Crystal record: WVN (P2/m)

WVN was derived from WMoN (P2/m; itself made from Mo2N by substitution) by replacing Mo by V.

Our DFT code relaxed the cell in r2SCAN, with our DFT code's soft PAW datasets, plane waves to 500 eV, Gaussian smearing of 0.1 eV. A copy was also relaxed with PBEsol (our DFT code).

Computing times, on virtual CPUs of a shared AMD EPYC server
Method | k-points | One run
r2SCAN (our DFT code) | 9×14×8 | 96 s on 1 CPU
PBEsol (our DFT code) | 9×14×8 | 50 s on 1 CPU
mBEEF (VASP) | 9×14×8 | not given
r2SCAN+SOC (our DFT code) | 9×14×8 | 1.8 min on 2 CPUs
HSE06 (our DFT code) | 7×11×7 | 61 s on 4 CPUs
HISS (our DFT code) | 7×11×7 | 58 s on 4 CPUs
PBEsol+DMFT (w2dynamics) | 12×8×8 | not given
One run is the wall time to compute the 6-atom cell from scratch, at fixed geometry with those k-points, plus any analysis of its bands, orbitals and charges, which differs between methods. DMFT's k-points and times are for primitive cells, which can have fewer atoms, and one run covers its bands and all the iterations of its loop.

The plasma energy is the unscreened one, from the bands' slopes on the Fermi surface, which was sampled on a fine grid of its own, and not on the k-mesh. It is not the plasmon's energy, which is shifted by transitions between bands. Among metals that have been measured, Drude fits to optical data mostly come within 10% of such values for simple and noble metals. They are up to about 40% lower for transition metals and their compounds, and lower still for strongly correlated ones. The mean over directions is a root mean square. Spin-orbit coupling can matter with W: in tests on metals with 5d elements, it lowered the plasma energy by 5% typically and 17% at most. The resistivity is only the part that phonons cause in a perfect, ordered crystal, by the Boltzmann equation with harmonic phonons and no thermal expansion. In tests, half of 74 compounds measured 1.1 to 2 times r2SCAN's value, or 1.2 to 2.1 times PBEsol's, in part from their defects. A quarter measured more, carbides often several times as much, and a few about a third less than was computed. Spin-orbit coupling is left out, and can matter with W: in tests with Ta, W, Re, Ir and Pt, leaving it out put the resistivity 4 to 36% low. The mean over directions is the inverse of the mean conductivity, and is near a polycrystal's value.

Monoclinic, P2/m (No. 10), with a = 4.793 Å, b = 2.838 Å, c = 5.061 Å, β = 103.6°
N 1a (0, 0, 0), 1e (1/2, 1/2, 0)
V 2m (0.723, 0, 0.251)
W 2n (0.236, 1/2, 0.284)

Method | Formation energy (eV/atom) | Volume per atom (Å³) | Resistivity from phonons at 300 K (mean over directions), in μΩ cm | Drude plasma energy (mean over directions), in eV
r2SCAN | −0.559 | 11.15 | 56.5 | 2.88
PBEsol | −0.603 | 11.00 | 48.0 | 3.09

It has no band gap in r2SCAN, and the states at the Fermi level are mainly V d and W d. It has none in HSE06 or HISS either. Dynamical mean-field theory (PBEsol+DMFT in w2dynamics; U = 5.8 eV and J = 0.64 eV on V d; a static U of 6 eV on N p) describes the paramagnet at 600 K. Such results depend on U and J, and some true Mott insulators stay metals. The paramagnet is a Fermi liquid. It has a mass enhancement of 1.2 and no large unscreened d moment.

At 0 K, r2SCAN finds no imaginary vibration in a supercell of 120 atoms.